Relaxed structures: CoPtGeSi

In CoPtGeSi, every Co atom was replaced by Ru, Pd or Ir. Each began in the structure of CoPtGeSi, and the atoms and the lattice relaxed within its symmetry.

RuPtGeSi (Pmc21), relaxed in r2SCAN:
{"group": "Pmc2_1", "cell": {"a": 3.22, "b": 6.449, "c": 5.709}, "sites": [["Ge", "2b", 0.5, 0.1971, 0.8183], ["Pt", "2a", 0, 0.0554, 0.4885], ["Ru", "2b", 0.5, 0.4528, 0.4982], ["Si", "2a", 0, 0.326, 0.195]]}

PdPtGeSi (Pmc21), relaxed in r2SCAN:
{"group": "Pmc2_1", "cell": {"a": 3.6, "b": 6.122, "c": 5.682}, "sites": [["Ge", "2b", 0.5, 0.1681, 0.8181], ["Pd", "2b", 0.5, 0.4516, 0.5018], ["Pt", "2a", 0, 0.0675, 0.4958], ["Si", "2a", 0, 0.3282, 0.1843]]}

IrPtGeSi (Pmc21), relaxed in r2SCAN:
{"group": "Pmc2_1", "cell": {"a": 3.601, "b": 6.175, "c": 5.52}, "sites": [["Ge", "2b", 0.5, 0.1724, 0.8188], ["Ir", "2b", 0.5, 0.4595, 0.5058], ["Pt", "2a", 0, 0.0658, 0.4847], ["Si", "2a", 0, 0.3468, 0.1906]]}

IrPtGeSi (Pmc21), relaxed in PBEsol:
{"group": "Pmc2_1", "cell": {"a": 3.597, "b": 6.138, "c": 5.489}, "sites": [["Ge", "2b", 0.5, 0.1715, 0.8202], ["Ir", "2b", 0.5, 0.4563, 0.5017], ["Pt", "2a", 0, 0.0659, 0.4888], ["Si", "2a", 0, 0.3472, 0.1894]]}

PdPtGeSi (Pmc21), held on the lattice of CoPtGeSi, relaxed in r2SCAN:
{"group": "Pmc2_1", "cell": {"a": 3.449, "b": 6.065, "c": 5.324}, "sites": [["Ge", "2b", 0.5, 0.1748, 0.8303], ["Pd", "2b", 0.5, 0.442, 0.4911], ["Pt", "2a", 0, 0.0698, 0.5025], ["Si", "2a", 0, 0.3284, 0.176]]}

PdPtGeSi (Pmc21), held on the lattice of CoPtGeSi, relaxed in PBEsol:
{"group": "Pmc2_1", "cell": {"a": 3.433, "b": 6.037, "c": 5.31}, "sites": [["Ge", "2b", 0.5, 0.1747, 0.8313], ["Pd", "2b", 0.5, 0.4403, 0.4894], ["Pt", "2a", 0, 0.0708, 0.5038], ["Si", "2a", 0, 0.3304, 0.1756]]}
